Orthorhombic WNbIr2 from first principles

WNbIr2 was built from WMoIr2 (Pmm2; itself made from MoIr by substitution) by replacing Mo by Nb.

The geometry is from PBEsol (Quantum ESPRESSO, 50 Ry cutoff) under symmetry constraints. Values from the machine-learned potential MACE-MPA-0 follow a separate relaxation.

Computing times, on virtual CPUs of a shared server
Method | k-points | One run
PBEsol (Quantum ESPRESSO) | 12×8×7 | 74 s on 4 CPUs
MS2 (VASP) | 12×8×7 | not given
MACE-MPA-0 | n/a | under 1 s on 1 CPU
One run is the wall time to compute the 4-atom cell from scratch, at fixed geometry with those k-points, plus any analysis of its bands, orbitals and charges, which differs between methods.

The density of states is a broadened average over interpolated bands, and can be 20% or more from the value at the Fermi level itself. The Fermi velocity is from interpolated bands, which at times puts it 10 to 20% too low.

data_WNbIr2
_symmetry_space_group_name_H-M 'Pmm2'
_symmetry_Int_Tables_number 25
_cell_length_a 2.779
_cell_length_b 4.51
_cell_length_c 4.827
_cell_angle_alpha 90
_cell_angle_beta 90
_cell_angle_gamma 90
loop_
_atom_site_label
_atom_site_fract_x
_atom_site_fract_y
_atom_site_fract_z
Nb1 0 0 0.819
W1 0 0.5 0.1814
Ir1 0.5 0 0.3182
Ir2 0.5 0.5 0.6814

Property | PBEsol | MACE-MPA-0
Formation energy (eV/atom) | −0.386 | −0.410
Volume per atom (Å³) | 15.12 | 15.52
Bulk modulus (GPa) | n/a | 339
Density of states at E_F (states/eV per atom) | 0.82 | n/a
Mean Fermi velocity (10⁵ m/s) | 4.4 | n/a

It has no band gap in PBEsol, and the states at the Fermi level are mainly W d, Nb d and Ir d.

At 0 K, MACE-MPA-0 finds no imaginary vibration in a supercell of 64 atoms.